Crystal record: LuV4Ag3O12 (C2/m)

The starting structure is that of TmFe4Cu3O12 (Im-3), with Fe replaced by V, Tm replaced by Lu, and Cu replaced by Ag.

VASP relaxed the atoms and the lattice in PBE+U, with PBE PAW potentials (O, V_pv, Ag, Lu_3), a 520 eV cutoff, Gaussian smearing of 0.05 eV, U = 3.25 eV on V d and 4×4×4 k-points along the computed cell's own vectors. r2SCAN was run once at that geometry, with no U, from the same starting spins. The spins are collinear and spin–orbit coupling is left out, so no moment has an orbital part. An atom's moment is the part within a sphere round it, so the atoms' moments needn't add up to the cell's. In a test, such moments on V to Ni lay typically 0.2 to 0.4 μB from measured ordered moments. In a test, a search of spin orders like the one below ended with antiparallel spins for three in four known antiferromagnets, and with parallel ones for seven in eight ferromagnets.

Computing times, on virtual CPUs of a shared Intel Xeon server
Method | k-points | Work | Runs | Total CPU time
PBE+U (VASP) | 4×4×4 | 1 cell of 20 atoms, relaxed | 27 | 27 h
r2SCAN (VASP) | 4×4×4 | 1 cell of 20 atoms, fixed geometry | 1 | 62 min
A total includes any relaxation, mostly from another method's geometry, and further runs for band edges, spin states, other properties or references, whose cells and meshes can differ.

A machine-learned potential finds that the relaxed structure, once disturbed, distorts and gains about 25 meV per atom or more. With the Lu_3 pseudopotential, Lu's bonds to O and F come out up to about 1% shorter than in all-electron runs with the same functional, and volumes up to 4% smaller. In a metal, r2SCAN tends to overstate moments. The PBE+U formation energy is against the pure elements, each relaxed by the same method but with no U on V. It includes the fitted corrections of Wang et al. (2021) that the Materials Project uses: −0.687 eV for each O and −1.700 eV for each V. In a test on known compounds, such values lay typically 0.05 eV per atom from measured enthalpies, and over 0.18 in one case of ten. It doesn't show whether the crystal is stable against other compounds.

The crystal is monoclinic, C2/m (No. 12), with a = 10.549 Å, b = 7.829 Å, c = 7.504 Å, β = 134.4°. These and the sites are of the conventional cell, and the computed one has 20 atoms.

Element | Site | Position | Spin moment in PBE+U (μB) | Spin moment in r2SCAN (μB)
O | 4i | 0.8200, 0, 0.1003 | 0.03 | −0.06
O | 4i | 0.1770, 0, 0.4496 | 0.06 | 0.00
O | 8j | 0.1967, 0.2179, 0.1879 | −0.04 | −0.04
O | 8j | 0.0096, 0.3069, 0.2956 | 0.02 | 0.04
V | 4e | 1/4, 1/4, 0 | 0.98 | 0.82
V | 4f | 1/4, 1/4, 1/2 | −1.00 | −0.73
Ag | 2b | 0, 1/2, 0 | 0.00 | 0.00
Ag | 2c | 0, 0, 1/2 | 0.15 | −0.11
Ag | 2d | 0, 1/2, 1/2 | −0.09 | 0.03
Lu | 2a | 0, 0, 0 | −0.01 | 0.00

Property | Method and value
Net spin moment of the 20-atom cell | PBE+U gives 0.14 μB, r2SCAN gives 0.00 μB
Formation energy | PBE+U gives −2.056 eV/atom
Volume | PBE+U gives 11.06 Å³ per atom

In PBE+U the state given has antiparallel spins that don't cancel, and no gap or one of under 0.1 eV. Its spins started with sizes of 3 μB on V. The crystal was first relaxed from a start with parallel spins, and one other pattern of signs was then tried at that geometry. That lay 19 meV per atom of V below the first state, so it was relaxed in its turn and is the one given. The first had parallel spins, with a net moment of 2.00 μB for this cell. An order that wasn't tried may lie lower. The relaxation kept the symmetry of the atoms and their starting spins. Any distortions of under 0.02 Å were then averaged out. The crystal started in the space group Im-3 and ended in C2/m. That change may belong to this one state at 0 K, and need not be seen in a sample.